Relaxed structures: Hf4TiSe10

Sheets with different numbers of layers were taken from layered Hf4TiSe10, stacked as in the bulk. Each sheet stands free in vacuum, and its atoms and in-plane lattice relaxed.

Hf4TiSe10 (C2/m), relaxed in r2SCAN+D3(BJ) (VASP):
{"group": "C2/m", "cell": {"a": 13.905, "b": 3.712, "c": 14.236, "beta": 91.82}, "sites": [["Hf", "4i", 0.0989, 0.5, 0.8039], ["Hf", "4i", 0.1992, 0, 0.6011], ["Se", "4i", 0.0352, 0, 0.1781], ["Se", "4i", 0.0644, 0.5, 0.6183], ["Se", "4i", 0.1287, 0.5, 0.9874], ["Se", "4i", 0.1657, 0, 0.4159], ["Se", "4i", 0.234, 0, 0.7862], ["Ti", "2a", 0, 0, 0]]}

Hf4TiSe10 (C2/m), relaxed in PBE+D3(BJ) (VASP):
{"group": "C2/m", "cell": {"a": 13.654, "b": 3.678, "c": 14.061, "beta": 92.37}, "sites": [["Hf", "4i", 0.0987, 0.5, 0.8045], ["Hf", "4i", 0.1992, 0, 0.6012], ["Se", "4i", 0.0396, 0, 0.1801], ["Se", "4i", 0.0601, 0.5, 0.6163], ["Se", "4i", 0.1327, 0.5, 0.9899], ["Se", "4i", 0.1615, 0, 0.4137], ["Se", "4i", 0.2382, 0, 0.7886], ["Ti", "2a", 0, 0, 0]]}

A sheet of Hf4TiSe10 (C2/m), 1 layer, relaxed in r2SCAN+D3(BJ) (VASP):
15
Lattice="16.1736 -0.0008 0 -0.4281 3.6974 0 0 0 16.1996" pbc="T T F"
Se 8.509 0.985 6.54
Se 5.067 2.46 6.547
Se 11.522 3.208 6.521
Se 2.053 0.238 6.575
Se 14.985 1.735 6.59
Ti 0 0 8.1
Hf 6.364 0.737 8.104
Hf 12.824 1.485 8.077
Hf 2.921 2.212 8.122
Hf 9.381 2.96 8.096
Se 0.761 1.962 9.609
Se 13.692 3.459 9.625
Se 4.224 0.489 9.679
Se 10.678 1.236 9.653
Se 7.236 2.711 9.659

A sheet of Hf4TiSe10 (C2/m), 1 layer, relaxed in PBE+D3(BJ) (VASP):
15
Lattice="16.0497 -0.0034 0 -0.4254 3.6742 0 0 0 16.1996" pbc="T T F"
Se 2.032 0.235 6.543
Se 8.446 0.978 6.511
Se 5.025 2.444 6.514
Se 11.437 3.186 6.494
Se 14.876 1.722 6.566
Ti 0 0 8.1
Hf 6.313 0.731 8.101
Hf 12.732 1.474 8.08
Hf 2.892 2.197 8.119
Hf 9.311 2.94 8.099
Se 0.749 1.948 9.633
Se 4.188 0.485 9.706
Se 10.599 1.227 9.686
Se 7.178 2.693 9.688
Se 13.592 3.436 9.657

A sheet of Hf4TiSe10 (C2/m), 2 layers, relaxed in r2SCAN+D3(BJ) (VASP):
30
Lattice="16.1567 -0.0009 0 -0.4277 3.6937 0 0 0 22.2385" pbc="T T F"
Se 8.511 0.985 6.445
Se 5.06 2.457 6.448
Se 11.527 3.206 6.449
Se 2.041 0.236 6.504
Se 14.981 1.735 6.542
Hf 6.363 0.737 8.001
Hf 12.817 1.484 8.014
Hf 2.923 2.21 8.035
Hf 9.376 2.957 8.008
Ti 0.002 0 8.064
Se 4.235 0.49 9.585
Se 10.66 1.234 9.572
Se 0.783 1.962 9.557
Se 7.227 2.708 9.561
Se 13.676 3.455 9.57
Se 2.199 0.255 12.682
Se 8.479 0.982 12.667
Se 14.905 1.726 12.654
Se 5.035 2.455 12.669
Se 11.484 3.201 12.677
Hf 0.06 0.007 14.203
Hf 6.322 0.732 14.225
Hf 12.777 1.479 14.237
Ti 2.98 2.217 14.175
Hf 9.336 2.953 14.23
Se 4.158 0.481 15.697
Se 0.942 1.981 15.735
Se 10.628 1.231 15.794
Se 7.185 2.704 15.79
Se 13.652 3.452 15.791

A sheet of Hf4TiSe10 (C2/m), 2 layers, relaxed in PBE+D3(BJ) (VASP):
30
Lattice="16.0131 -0.004 0 -0.4246 3.667 0 0 0 22.2385" pbc="T T F"
Se 2.01 0.233 6.542
Se 8.438 0.977 6.474
Se 5.008 2.438 6.476
Se 11.432 3.182 6.483
Se 14.86 1.721 6.594
Hf 6.302 0.73 8.059
Hf 12.708 1.471 8.082
Hf 2.887 2.192 8.098
Hf 9.292 2.934 8.071
Ti 15.585 3.663 8.152
Se 4.197 0.486 9.676
Se 10.564 1.223 9.665
Se 0.777 1.948 9.661
Se 7.16 2.687 9.651
Se 13.552 3.427 9.674
Se 2.179 0.252 12.577
Se 8.405 0.973 12.573
Se 14.772 1.71 12.563
Se 4.992 2.436 12.565
Se 11.384 3.176 12.588
Hf 0.069 0.008 14.14
Ti 2.959 2.201 14.087
Hf 6.261 0.725 14.157
Hf 12.667 1.467 14.18
Hf 9.252 2.929 14.168
Se 4.108 0.476 15.645
Se 0.946 1.968 15.696
Se 10.531 1.219 15.765
Se 7.113 2.682 15.755
Se 13.536 3.425 15.762
